Relaxed structures: CaTiO3

In CaTiO3, every Ca atom was replaced by Sr or Pb. Each began in the structure of CaTiO3, and the atoms and the lattice relaxed within its symmetry.

CaTiO3 (Pm-3m), unstable to distortion according to a learned potential, relaxed in revTPSS (VASP):
{"group": "Pm-3m", "cell": {"a": 3.878}, "sites": [["Ca", "1b", 0.5, 0.5, 0.5], ["O", "3d", 0, 0, 0.5], ["Ti", "1a", 0, 0, 0]]}

SrTiO3 (Pm-3m), held on the lattice of CaTiO3, relaxed in r2SCAN (our DFT code):
{"group": "Pm-3m", "cell": {"a": 3.852}, "sites": [["O", "3d", 0, 0, 0.5], ["Sr", "1b", 0.5, 0.5, 0.5], ["Ti", "1a", 0, 0, 0]]}

SrTiO3 (Pm-3m), held on the lattice of CaTiO3, relaxed in PBEsol (VASP):
{"group": "Pm-3m", "cell": {"a": 3.844}, "sites": [["O", "3d", 0, 0, 0.5], ["Sr", "1b", 0.5, 0.5, 0.5], ["Ti", "1a", 0, 0, 0]]}

SrTiO3 (Pm-3m), held on the lattice of CaTiO3, relaxed in revTPSS (VASP):
{"group": "Pm-3m", "cell": {"a": 3.878}, "sites": [["O", "3d", 0, 0, 0.5], ["Sr", "1b", 0.5, 0.5, 0.5], ["Ti", "1a", 0, 0, 0]]}
